Orthorhombic CsRbAu2F8 from first principles

CsRbAu2F8 was modelled from CsAuF4 (Immm) by replacing 50% of the Cs by Rb in an ordered pattern.

Structure relaxed by r2SCAN in our DFT code. Also run on that structure: the hybrid HSE06 (our DFT code). Relaxed separately: PBEsol (our DFT code).

Computing times, on virtual CPUs of a shared AMD EPYC server
Method | k-points | One run
r2SCAN (our DFT code) | 6×6×6 | 2 min on 1 CPU
PBEsol (our DFT code) | 6×6×6 | 85 s on 1 CPU
r2SCAN+D3(BJ)-ATM (our DFT code) | 6×6×6 | 77 s on 1 CPU
HSE06 (our DFT code) | 3×3×3 | 72 s on 1 CPU
DSH+SOC (our DFT code) | 3×3×3 | 4.5 min on 4 CPUs
One run is the wall time to compute the 12-atom cell from scratch, at fixed geometry with those k-points, plus any analysis of its bands, orbitals and charges, which differs between methods. One run of DSH+SOC (our DFT code) leaves out the run for its permittivity.

Property | Method and value
Band gap (eV) | r2SCAN gives 2.88, HSE06 gives 4.49, PBEsol gives 2.52
Formation energy (eV/atom) | r2SCAN gives −1.957, PBEsol gives −1.771
Volume per atom (Å³) | r2SCAN gives 18.03, PBEsol gives 18.32
Mean static permittivity | r2SCAN gives 5.8

In r2SCAN the gap is indirect; the valence edge is mainly F p and Au d; the conduction edge is mainly Au d and F p. In GPAW, PBEsol gives a band gap of 2.19 eV (while in our DFT code it gives 2.52 eV). The hybrid DSH+SOC in our DFT code disagrees on the band gap, giving 7.81 eV. BEEF-vdW in the program VASP disagrees on the volume per atom, giving 20.59 Å³.

At 0 K, r2SCAN finds no imaginary vibration at the zone centre, though PBEsol finds it unstable against strain.

The crystal is orthorhombic (Imm2). Its primitive cell in POSCAR format:
CsRbAu2F8
1.0
-2.6605 3.2789 6.2023
2.6605 -3.2789 6.2023
2.6605 3.2789 -6.2023
F Rb Cs Au
8 1 1 2
Direct
0.2098 0.0039 0.2059
0.798 0.0039 0.7941
0.3458 0.8458 0.5
0.6579 0.1579 0.5
0.6789 0.3849 0.294
0.3124 0.61 0.7024
0.0909 0.3849 0.706
0.9075 0.61 0.2976
0.2158 0.2158 0
0.7838 0.7838 0
0.997 0.497 0.5
0.5022 0.0022 0.5